Crystal record: Ge5S4Te (C2/m)

This crystal was built from Pb5S4Te (C2/m; itself made from PbS by substitution) by replacing Pb by Ge.

The geometry is from r2SCAN (our DFT code, 500 eV cutoff) under symmetry constraints. Values from the hybrid HSE06 (our DFT code), PBEsol (our DFT code) and the machine-learned potential PET-OMAD-S follow a separate relaxation.

Computing times, on virtual CPUs of a shared AMD EPYC server
Method | k-points | One run
r2SCAN (our DFT code) | 8×8×8 | 1.6 min on 2 CPUs
r2SCAN (GPAW) | 8×8×8 | not given
PBEsol (our DFT code) | 8×8×8 | 2.6 min on 1 CPU
r2SCAN+rVV10 (our DFT code) | 8×8×8 | 48 s on 2 CPUs
HSE06 (our DFT code) | 4×4×4 | 76 s on 2 CPUs
HSEsol (our DFT code) | 4×4×4 | 72 s on 2 CPUs
PET-OMAD-S | n/a | under 1 s on 1 CPU
One run is the wall time to compute the 10-atom cell from scratch, at fixed geometry with those k-points, plus any analysis of its bands, orbitals and charges, which differs between methods. Semilocal runs correct the energies, forces and stresses of HSE06 (our DFT code) and HSEsol (our DFT code) for a coarse k-mesh, and a single run's time leaves them out.

A machine-learned potential finds that this structure, once disturbed, distorts and gains at least 29 meV per atom. Spin-orbit coupling is left out of the properties listed below, though the crystal holds Te. The formation energy's elemental references include the S8 molecule. The HSE06 k-mesh is coarse, which can put its gap about 0.1 eV off.

Property | r2SCAN | HSE06 | PBEsol | PET-OMAD-S
Band gap (eV) | 0.16 | 0.37 | 0.00 | n/a
Formation energy (eV/atom) | −0.103 | −0.088 | −0.219 | −0.216
Volume per atom (Å³) | 21.51 | 21.41 | 20.40 | 20.44
Bulk modulus (GPa) | n/a | n/a | n/a | 58
Harmonic-mean electron mass (m_e) | n/a | 0.118 | n/a | n/a
Highest TO phonon at Γ (cm⁻¹) | n/a | n/a | 224 | 218

The r2SCAN gap is so narrow that the bands may be crossed or inverted.

The polar vibrations of monochalcogenides of Ge, Sn or Pb are sensitive to the pseudopotential, the basis and, with a narrow gap or none, the k-mesh. Under one functional, two programs can differ on them by tens of cm⁻¹, and even on whether the cell is stable, so a difference between methods needn't come from the functional. At 0 K, PBEsol finds it unstable, with imaginary vibration at the zone centre (down to 100i cm⁻¹).

Monoclinic, C2/m (No. 12), with a = 12.977 Å, b = 3.906 Å, c = 9.718 Å, β = 119.1°
S 4i (0.5844, 0, 0.388), 4i (0.2002, 0, 0.775)
Te 2a (0, 0, 0)
Ge 4i (0.4056, 0, 0.135), 4i (0.2104, 0, 0.306), 2c (0, 0, 1/2)